Magnetic moments of HoV6Ge4Si2 (P6/mmm)

The starting structure is that of DyCo6Ge6 (P6/mmm), with Dy replaced by Ho, Co replaced by V, and the Ge on one of its sites replaced by Si.

Method
VASP relaxed the atoms and the lattice in PBE, with PBE PAW potentials (Si, V_pv, Ge_d, Ho_3), a 520 eV cutoff, Gaussian smearing of 0.1 eV and 6×6×3 k-points along the computed cell's own vectors. The spins are collinear and spin–orbit coupling is left out, so no moment has an orbital part. An atom's moment is the part within a sphere round it, so the atoms' moments needn't add up to the cell's.

Computing times, on virtual CPUs of a shared Intel Xeon server
Method | k-points | Work | Runs | Total CPU time
PBE (VASP) | 6×6×3 | 1 cell of 13 atoms, relaxed | 6 | 2.7 h
A total includes any relaxation, mostly from another method's geometry, and further runs for band edges, spin states, other properties or references, whose cells and meshes can differ.

The 4f electrons of Ho are frozen in the core, as in Ho³⁺, so no computed moment includes theirs. By Hund's rules the free ion has 10 μB, from spin and orbit together, and a crystal's field can lower that. The PBE formation energy is against the pure elements, each relaxed by the same method, and has no fitted corrections. In a test on known compounds, such values lay typically 0.05 eV per atom from measured enthalpies, and over 0.18 in one case of ten. It doesn't show whether the crystal is stable against other compounds.

Structure
The crystal is hexagonal, P6/mmm (No. 191), with a = 5.213 Å, c = 8.425 Å. These and the sites are of the conventional cell, and the computed one has 13 atoms.

Element | Site | Position | Spin moment in PBE, without the 4f electrons of Ho (μB)
Si | 2e | 0, 0, 0.3455 | 0.00
V | 6i | 0, 1/2, 0.2518 | 0.00
Ge | 2c | 1/3, 2/3, 0 | 0.00
Ge | 2d | 1/3, 2/3, 1/2 | 0.00
Ho | 1a | 0, 0, 0 | 0.00

Results
Net spin moment of the 13-atom cell, without the 4f electrons of Ho: PBE gives 0.00 μB
Formation energy: PBE gives −0.445 eV/atom
Volume: PBE gives 15.25 Å³ per atom

In PBE the state given has no atom with a moment of 0.1 μB or more, and no gap or one of under 0.1 eV. Its spins started with sizes of 2.5 μB on V. The crystal was first relaxed from a start with parallel spins, and two other patterns of signs were then tried at that geometry. Both ended with much the same moments as the first. An order that wasn't tried may lie lower. The relaxation kept the symmetry of the atoms and their starting spins. Any distortions of under 0.02 Å were then averaged out.